Orthorhombic NbMoN2 from first principles

The starting structure is that of NbN (P-6m2), with 1/2 of the Nb replaced by Mo in one ordered arrangement.

How was it computed?
The geometry is from r2SCAN (our DFT code, 500 eV cutoff) under symmetry constraints. Values from PBEsol (our DFT code) and the machine-learned potential SevenNet-0 follow a separate relaxation.

Computing times, on virtual CPUs of a shared AMD EPYC server
Method | k-points | One run
r2SCAN (our DFT code) | 13×6×7 | 90 s on 1 CPU
PBEsol (our DFT code) | 13×6×7 | 61 s on 1 CPU
MS1 (VASP) | 13×6×7 | not given
r2SCAN+D3(BJ)+SOC (our DFT code) | 13×6×7 | 2.8 min on 1 CPU
HSE06 (our DFT code) | 11×5×6 | 1.7 min on 4 CPUs
SevenNet-0 | n/a | under 1 s on 1 CPU
One run is the wall time to compute the 8-atom cell from scratch, at fixed geometry with those k-points, plus any analysis of its bands, orbitals and charges, which differs between methods.

The resistivity is only the part that phonons cause in a perfect, ordered crystal, by the Boltzmann equation with harmonic phonons and no thermal expansion. In tests, half of 74 compounds measured 1.1 to 2 times r2SCAN's value, or 1.2 to 2.1 times PBEsol's, in part from their defects. A quarter measured more, carbides often several times as much, and a few about a third less than was computed. The mean over directions is the inverse of the mean conductivity, and is near a polycrystal's value.

Where are the atoms?
{"space_group": "Pmc21 (No. 26)", "abc_angstrom": [2.854, 5.819, 5.035], "angles": [90, 90, 90], "sites": [["N", "2a", 0, 0.1252, 0.8323], ["N", "2a", 0, 0.3783, 0.3357], ["Nb", "2b", 0.5, 0.1294, 0.166], ["Mo", "2b", 0.5, 0.622, 0.166]]}

What is known of its stability?
At 0 K, r2SCAN finds no imaginary vibration in a supercell of 160 atoms.

What does the calculation predict?
Method | Formation energy (eV/atom) | Volume per atom (Å³) | Resistivity from phonons at 300 K (mean over directions), in μΩ cm | Bulk modulus (GPa)
r2SCAN | −0.880 | 10.45 | 27.8 | n/a
PBEsol | −0.928 | 10.26 | 23.1 | 358
SevenNet-0 | −0.646 | 10.71 | n/a | 286

It has no band gap in r2SCAN, and the states at the Fermi level are mainly Mo d and Nb d. It has none in HSE06 either.